Computed properties of PdAu2Se (Cmcm)

PdAu2Se was built from PdAg2S (Cmcm) by replacing S by Se, then replacing Ag by Au.

Method
r2SCAN: meta-GGA DFT (VASP), gave the structure
HSE06: hybrid DFT (VASP), at the r2SCAN geometry
PBEsol: plane-wave DFT (VASP), relaxed for itself
PET-OMAD-S: machine-learned potential, relaxed for itself

Computing times, on virtual CPUs of a shared Intel Xeon server
Method | k-points | One run
r2SCAN (VASP) | 8×8×7 | not given
r2SCAN (GPAW) | 8×8×7 | 5 min on 8 CPUs
PBEsol (VASP) | 8×8×7 | not given
TPSS (VASP) | 8×8×7 | not given
SCAN+rVV10 (VASP) | 8×8×7 | not given
HSE06 (VASP) | 8×8×6 | not given
PET-OMAD-S | n/a | under 1 s on 1 CPU
One run is the wall time to compute the 8-atom cell from scratch, at fixed geometry with those k-points, plus any analysis of its bands, orbitals and charges, which differs between methods. HSE06 (VASP) takes its exact exchange from every second k-point along each axis.

The cell's proportions changed by 28% as it relaxed. A machine-learned potential finds that this structure, once disturbed, distorts and gains at least 10 meV per atom. HSE06 tends to make a metal's bands too wide and its moments too large, so a GGA is often nearer to measurement. The density of states is a broadened average over interpolated bands, and can be 20% or more from the value at the Fermi level itself.

Structure
The crystal is orthorhombic (Cmcm). Its primitive cell in extended XYZ format, in Å:
8
Lattice="1.9777 -4.8796 0 5.2302 -0.606 0 0 0 6.0925" pbc="T T T"
Se 4.072 -2.128 1.523
Se 3.136 -3.358 4.569
Pd 0 0 0
Pd 0 0 3.046
Au 4.357 -4.894 1.523
Au 2.85 -0.592 4.569
Au 5.878 -2.896 4.569
Au 1.33 -2.59 1.523

Properties
Method | Formation energy (eV/atom) | Volume per atom (Å³) | Bulk modulus (GPa) | Density of states within 0.4 eV of E_F (states/eV per atom)
r2SCAN | −0.005 | 18.52 | n/a | 0.34
HSE06 | n/a | n/a | n/a | 0.25
PBEsol | 0.003 | 17.56 | n/a | 0.37
PET-OMAD-S | 0.012 | 17.67 | 86 | n/a

It has no band gap in r2SCAN. It has none in HSE06 either.

Stability
At 0 K, PET-OMAD-S finds a vibration that is very soft or unstable.